Relaxed structures: IrCuAl2

In IrCuAl2, every Ir atom was replaced by Co, Ni or Pt. Each began in the structure of IrCuAl2, and the atoms and the lattice relaxed within its symmetry.

IrCuAl2 (Cmme), relaxed in r2SCAN (our DFT code):
{"group": "Cmme", "cell": {"a": 5.07, "b": 8.055, "c": 5.206}, "sites": [["Al", "4b", 0.25, 0, 0.5], ["Al", "4g", 0, 0.25, 0.1719], ["Cu", "4a", 0.25, 0, 0], ["Ir", "4g", 0, 0.25, 0.6803]]}

IrCuAl2 (Cmme), relaxed in N12 (VASP):
{"group": "Cmme", "cell": {"a": 5.04, "b": 8.053, "c": 5.214}, "sites": [["Al", "4b", 0.25, 0, 0.5], ["Al", "4g", 0, 0.25, 0.1709], ["Cu", "4a", 0.25, 0, 0], ["Ir", "4g", 0, 0.25, 0.6799]]}

IrCuAl2 (Cmme), relaxed in r2SCAN+rVV10 (our DFT code):
{"group": "Cmme", "cell": {"a": 5.059, "b": 8.037, "c": 5.194}, "sites": [["Al", "4b", 0.25, 0, 0.5], ["Al", "4g", 0, 0.25, 0.172], ["Cu", "4a", 0.25, 0, 0], ["Ir", "4g", 0, 0.25, 0.6804]]}

IrCuAl2 (Cmme), relaxed in HSEsol+SOC (our DFT code):
{"group": "Cmme", "cell": {"a": 5.032, "b": 8.032, "c": 5.168}, "sites": [["Al", "4b", 0.25, 0, 0.5], ["Al", "4g", 0, 0.25, 0.17], ["Cu", "4a", 0.25, 0, 0], ["Ir", "4g", 0, 0.25, 0.6788]]}

IrCuAl2 (Cmme), relaxed in HSE06 (our DFT code):
{"group": "Cmme", "cell": {"a": 5.064, "b": 8.091, "c": 5.197}, "sites": [["Al", "4b", 0.25, 0, 0.5], ["Al", "4g", 0, 0.25, 0.1704], ["Cu", "4a", 0.25, 0, 0], ["Ir", "4g", 0, 0.25, 0.6784]]}

CoCuAl2 (Cmme), relaxed in N12 (VASP):
{"group": "Cmme", "cell": {"a": 4.959, "b": 7.836, "c": 4.977}, "sites": [["Al", "4b", 0.25, 0, 0.5], ["Al", "4g", 0, 0.25, 0.1784], ["Co", "4g", 0, 0.25, 0.678], ["Cu", "4a", 0.25, 0, 0]]}

CoCuAl2 (Cmme), relaxed in r2SCAN+rVV10 (our DFT code):
{"group": "Cmme", "cell": {"a": 4.96, "b": 7.813, "c": 4.98}, "sites": [["Al", "4b", 0.25, 0, 0.5], ["Al", "4g", 0, 0.25, 0.1802], ["Co", "4g", 0, 0.25, 0.6767], ["Cu", "4a", 0.25, 0, 0]]}

CoCuAl2 (Cmme), relaxed in HSEsol+SOC (our DFT code):
{"group": "Cmme", "cell": {"a": 4.924, "b": 7.798, "c": 4.94}, "sites": [["Al", "4b", 0.25, 0, 0.5], ["Al", "4g", 0, 0.25, 0.1787], ["Co", "4g", 0, 0.25, 0.6732], ["Cu", "4a", 0.25, 0, 0]]}

CoCuAl2 (Cmme), relaxed in HSE06 (our DFT code):
{"group": "Cmme", "cell": {"a": 4.961, "b": 7.86, "c": 4.979}, "sites": [["Al", "4b", 0.25, 0, 0.5], ["Al", "4g", 0, 0.25, 0.1793], ["Co", "4g", 0, 0.25, 0.6728], ["Cu", "4a", 0.25, 0, 0]]}

NiCuAl2 (Cmme), relaxed in PBEsol (our DFT code):
{"group": "Cmme", "cell": {"a": 5.212, "b": 7.497, "c": 5.083}, "sites": [["Al", "4b", 0.25, 0, 0.5], ["Al", "4g", 0, 0.25, 0.2012], ["Cu", "4a", 0.25, 0, 0], ["Ni", "4g", 0, 0.25, 0.7136]]}

NiCuAl2 (Cmme), relaxed in N12 (VASP):
{"group": "Cmme", "cell": {"a": 5.188, "b": 7.541, "c": 5.09}, "sites": [["Al", "4b", 0.25, 0, 0.5], ["Al", "4g", 0, 0.25, 0.2102], ["Cu", "4a", 0.25, 0, 0], ["Ni", "4g", 0, 0.25, 0.7207]]}

NiCuAl2 (Cmme), relaxed in r2SCAN+rVV10 (our DFT code):
{"group": "Cmme", "cell": {"a": 5.194, "b": 7.5, "c": 5.077}, "sites": [["Al", "4b", 0.25, 0, 0.5], ["Al", "4g", 0, 0.25, 0.2023], ["Cu", "4a", 0.25, 0, 0], ["Ni", "4g", 0, 0.25, 0.7139]]}

NiCuAl2 (Cmme), relaxed in HSEsol+SOC (our DFT code):
{"group": "Cmme", "cell": {"a": 5.205, "b": 7.481, "c": 5.051}, "sites": [["Al", "4b", 0.25, 0, 0.5], ["Al", "4g", 0, 0.25, 0.2006], ["Cu", "4a", 0.25, 0, 0], ["Ni", "4g", 0, 0.25, 0.7135]]}

NiCuAl2 (Cmme), relaxed in HSE06 (our DFT code):
{"group": "Cmme", "cell": {"a": 5.244, "b": 7.55, "c": 5.09}, "sites": [["Al", "4b", 0.25, 0, 0.5], ["Al", "4g", 0, 0.25, 0.2018], ["Cu", "4a", 0.25, 0, 0], ["Ni", "4g", 0, 0.25, 0.7129]]}

PtCuAl2 (Cmme), relaxed in PBEsol (our DFT code):
{"group": "Cmme", "cell": {"a": 5.412, "b": 7.643, "c": 5.289}, "sites": [["Al", "4b", 0.25, 0, 0.5], ["Al", "4g", 0, 0.25, 0.2012], ["Cu", "4a", 0.25, 0, 0], ["Pt", "4g", 0, 0.25, 0.7182]]}

PtCuAl2 (Cmme), relaxed in N12 (VASP):
{"group": "Cmme", "cell": {"a": 5.44, "b": 7.66, "c": 5.256}, "sites": [["Al", "4b", 0.25, 0, 0.5], ["Al", "4g", 0, 0.25, 0.204], ["Cu", "4a", 0.25, 0, 0], ["Pt", "4g", 0, 0.25, 0.7141]]}

PtCuAl2 (Cmme), relaxed in r2SCAN+rVV10 (our DFT code):
{"group": "Cmme", "cell": {"a": 5.403, "b": 7.644, "c": 5.283}, "sites": [["Al", "4b", 0.25, 0, 0.5], ["Al", "4g", 0, 0.25, 0.2027], ["Cu", "4a", 0.25, 0, 0], ["Pt", "4g", 0, 0.25, 0.7189]]}

PtCuAl2 (Cmme), relaxed in HSEsol+SOC (our DFT code):
{"group": "Cmme", "cell": {"a": 5.413, "b": 7.613, "c": 5.252}, "sites": [["Al", "4b", 0.25, 0, 0.5], ["Al", "4g", 0, 0.25, 0.2027], ["Cu", "4a", 0.25, 0, 0], ["Pt", "4g", 0, 0.25, 0.7192]]}

PtCuAl2 (Cmme), relaxed in HSE06 (our DFT code):
{"group": "Cmme", "cell": {"a": 5.452, "b": 7.684, "c": 5.284}, "sites": [["Al", "4b", 0.25, 0, 0.5], ["Al", "4g", 0, 0.25, 0.2029], ["Cu", "4a", 0.25, 0, 0], ["Pt", "4g", 0, 0.25, 0.7181]]}

NiCuAl2 (Cmme), held on the lattice of IrCuAl2, relaxed in r2SCAN (our DFT code):
{"group": "Cmme", "cell": {"a": 5.07, "b": 8.055, "c": 5.206}, "sites": [["Al", "4b", 0.25, 0, 0.5], ["Al", "4g", 0, 0.25, 0.1917], ["Cu", "4a", 0.25, 0, 0], ["Ni", "4g", 0, 0.25, 0.698]]}

NiCuAl2 (Cmme), held on the lattice of IrCuAl2, relaxed in PBEsol (our DFT code):
{"group": "Cmme", "cell": {"a": 5.064, "b": 8.041, "c": 5.2}, "sites": [["Al", "4b", 0.25, 0, 0.5], ["Al", "4g", 0, 0.25, 0.1899], ["Cu", "4a", 0.25, 0, 0], ["Ni", "4g", 0, 0.25, 0.6978]]}

NiCuAl2 (Cmme), held on the lattice of IrCuAl2, relaxed in N12 (VASP):
{"group": "Cmme", "cell": {"a": 5.039, "b": 8.053, "c": 5.214}, "sites": [["Al", "4b", 0.25, 0, 0.5], ["Al", "4g", 0, 0.25, 0.2005], ["Cu", "4a", 0.25, 0, 0], ["Ni", "4g", 0, 0.25, 0.7054]]}

NiCuAl2 (Cmme), held on the lattice of IrCuAl2, relaxed in r2SCAN+rVV10 (our DFT code):
{"group": "Cmme", "cell": {"a": 5.059, "b": 8.037, "c": 5.194}, "sites": [["Al", "4b", 0.25, 0, 0.5], ["Al", "4g", 0, 0.25, 0.1917], ["Cu", "4a", 0.25, 0, 0], ["Ni", "4g", 0, 0.25, 0.6986]]}

NiCuAl2 (Cmme), held on the lattice of IrCuAl2, relaxed in HSEsol+SOC (our DFT code):
{"group": "Cmme", "cell": {"a": 5.032, "b": 8.032, "c": 5.168}, "sites": [["Al", "4b", 0.25, 0, 0.5], ["Al", "4g", 0, 0.25, 0.1919], ["Cu", "4a", 0.25, 0, 0], ["Ni", "4g", 0, 0.25, 0.6991]]}

NiCuAl2 (Cmme), held on the lattice of IrCuAl2, relaxed in HSE06 (our DFT code):
{"group": "Cmme", "cell": {"a": 5.064, "b": 8.091, "c": 5.197}, "sites": [["Al", "4b", 0.25, 0, 0.5], ["Al", "4g", 0, 0.25, 0.1932], ["Cu", "4a", 0.25, 0, 0], ["Ni", "4g", 0, 0.25, 0.6987]]}
